Crystal record: Ca2NiCu (R3m)

The starting structure is a calculated one from the Alexandria database (agm003191714).

The geometry is from r2SCAN (VASP, 500 eV cutoff) under symmetry constraints. Single-point runs followed with the hybrid HSE06 (VASP). Values from PBEsol (GPAW) and the machine-learned potential MACE-MPA-0 follow a separate relaxation.

Computing times, on virtual CPUs of a shared Intel Xeon server
Method | k-points | One run
r2SCAN (VASP) | 11×11×11 | not given
r2SCAN (GPAW) | 11×11×11 | 20 min on 8 CPUs
PBEsol (GPAW) | 11×11×11 | 8.5 min on 4 CPUs
mBEEF (VASP) | 11×11×11 | not given
HSE06 (VASP) | 10×10×10 | not given
MACE-MPA-0 | n/a | under 1 s on 1 CPU
One run is the wall time to compute the 4-atom cell from scratch, at fixed geometry with those k-points, plus any analysis of its bands, orbitals and charges, which differs between methods. HSE06 (VASP) takes its exact exchange from every second k-point along each axis.

The properties listed below are for a state with no moment on Ni. The Fermi velocity is from interpolated bands, which at times puts it 10 to 20% too low. HSE06 tends to make a metal's bands too wide and its moments too large, so a GGA is often nearer to measurement. The density of states is a broadened average over interpolated bands, and can be 20% or more from the value at the Fermi level itself.

{"space_group": "R3m (No. 160, hexagonal axes)", "abc_angstrom": [4.065, 4.065, 21.578], "angles": [90, 90, 120], "sites": [["Ca", "3a", 0, 0, 0.9985], ["Ca", "3a", 0, 0, 0.8276], ["Ni", "3a", 0, 0, 0.5801], ["Cu", "3a", 0, 0, 0.246]]}

Formation energy (eV/atom): r2SCAN gives −0.094, PBEsol gives −0.092, MACE-MPA-0 gives −0.132
Volume per atom (Å³): r2SCAN gives 25.73, PBEsol gives 24.99, MACE-MPA-0 gives 26.44
Bulk modulus (GPa): MACE-MPA-0 gives 24
Density of states at E_F (states/eV per atom): r2SCAN gives 0.66, HSE06 gives 0.48, PBEsol gives 0.67
Highest phonon at Γ (cm⁻¹): MACE-MPA-0 gives 221
Mean Fermi velocity (10⁵ m/s): r2SCAN gives 4.1, HSE06 gives 6.6, PBEsol gives 3.9

It has no band gap in r2SCAN. It has none in HSE06 either. With 14×14×14 k-points in place of 11×11×11, r2SCAN gives a mean Fermi velocity of 4.6 × 10⁵ m/s.

At 0 K, local-orbital WC in the program SIESTA finds no imaginary vibration at the zone centre.